Relaxed structures: V2Si3C5

One point defect at a time was put into V2Si3C5: Si vacancy (site 2 of 3); C-on-Si antisite (site 2 of 3); C-on-Si antisite (site 3 of 3). The perfect cell has 40 atoms. Its lattice was held, and the atoms relaxed.

V2Si3C5 (P3m1), spin-polarized, relaxed in PBE:
{"group": "P3m1", "cell": {"a": 3.117, "c": 12.984}, "sites": [["C", "1a", 0, 0, 0.3592], ["C", "1b", "1/3", "2/3", 0.5519], ["C", "1b", "1/3", "2/3", 0.9403], ["C", "1c", "2/3", "1/3", 0.1506], ["C", "1c", "2/3", "1/3", 0.7471], ["Si", "1b", "1/3", "2/3", 0.4034], ["Si", "1b", "1/3", "2/3", 0.7947], ["Si", "1c", "2/3", "1/3", 0.5989], ["V", "1a", 0, 0, 0.2035], ["V", "1c", "2/3", "1/3", 0.0004]]}

A neutral Si vacancy (site 2 of 3) in V2Si3C5 (P3m1), 40-atom cell, relaxed in PBE:
{"group": "P3m1", "cell": {"a": 6.234, "c": 12.984}, "sites": [["C", "1a", 0, 0, 0.5533], ["C", "1a", 0, 0, 0.961], ["C", "1b", "1/3", "2/3", 0.3581], ["C", "1c", "2/3", "1/3", 0.1523], ["C", "1c", "2/3", "1/3", 0.7444], ["C", "3d", 0.1671, 0.3343, 0.1525], ["C", "3d", 0.1877, 0.3755, 0.7418], ["C", "3d", 0.3328, 0.1664, 0.358], ["C", "3d", 0.5007, 0.0013, 0.5489], ["C", "3d", 0.5031, 0.0062, 0.9409], ["Si", "1a", 0, 0, 0.4036], ["Si", "1c", "2/3", "1/3", 0.5967], ["Si", "3d", 0, 0.5, 0.4024], ["Si", "3d", 0.1682, 0.3364, 0.5981], ["Si", "3d", 0.5032, 0.0063, 0.7966], ["V", "1b", "1/3", "2/3", 0.203], ["V", "1c", "2/3", "1/3", 0.002], ["V", "3d", 0.1676, 0.3352, 0.0008], ["V", "3d", 0.3327, 0.1663, 0.2038]]}

A neutral C-on-Si antisite (site 2 of 3) in V2Si3C5 (P3m1), 40-atom cell, spin-polarized, relaxed in PBE:
{"group": "P3m1", "cell": {"a": 6.234, "c": 12.984}, "sites": [["C", "1a", 0, 0, 0.1526], ["C", "1a", 0, 0, 0.7502], ["C", "1b", "1/3", "2/3", 0.5513], ["C", "1b", "1/3", "2/3", 0.7936], ["C", "1b", "1/3", "2/3", 0.9121], ["C", "1c", "2/3", "1/3", 0.3605], ["C", "3d", 0.028, 0.514, 0.7513], ["C", "3d", 0.1664, 0.3328, 0.3589], ["C", "3d", 0.3339, 0.167, 0.5551], ["C", "3d", 0.3363, 0.1681, 0.9433], ["C", "3d", 0.5016, 0.0031, 0.1474], ["Si", "1a", 0, 0, 0.6015], ["Si", "1b", "1/3", "2/3", 0.4029], ["Si", "3d", 0.0047, 0.5024, 0.6016], ["Si", "3d", 0.3299, 0.1649, 0.7976], ["Si", "3d", 0.333, 0.1665, 0.4049], ["V", "1a", 0, 0, 0.0021], ["V", "1c", "2/3", "1/3", 0.2041], ["V", "3d", 0.0189, 0.5094, 0.9948], ["V", "3d", 0.1688, 0.3376, 0.2013]]}

A neutral C-on-Si antisite (site 3 of 3) in V2Si3C5 (P3m1), 40-atom cell, spin-polarized, relaxed in PBE:
{"group": "P3m1", "cell": {"a": 6.234, "c": 12.984}, "sites": [["C", "1a", 0, 0, 0.1497], ["C", "1a", 0, 0, 0.6016], ["C", "1a", 0, 0, 0.7293], ["C", "1b", "1/3", "2/3", 0.5511], ["C", "1b", "1/3", "2/3", 0.9425], ["C", "1c", "2/3", "1/3", 0.3694], ["C", "3d", 0.002, 0.501, 0.7471], ["C", "3d", 0.1664, 0.3328, 0.3594], ["C", "3d", 0.3018, 0.1509, 0.5577], ["C", "3d", 0.3285, 0.1643, 0.936], ["C", "3d", 0.5011, 0.0021, 0.1503], ["Si", "1b", "1/3", "2/3", 0.403], ["Si", "1b", "1/3", "2/3", 0.7962], ["Si", "3d", 0.0052, 0.5026, 0.5999], ["Si", "3d", 0.3277, 0.1639, 0.4081], ["Si", "3d", 0.3294, 0.1647, 0.7895], ["V", "1a", 0, 0, 0.9981], ["V", "1c", "2/3", "1/3", 0.2071], ["V", "3d", 0.1663, 0.3326, 0.2039], ["V", "3d", 0.5021, 0.0042, 0.9989]]}
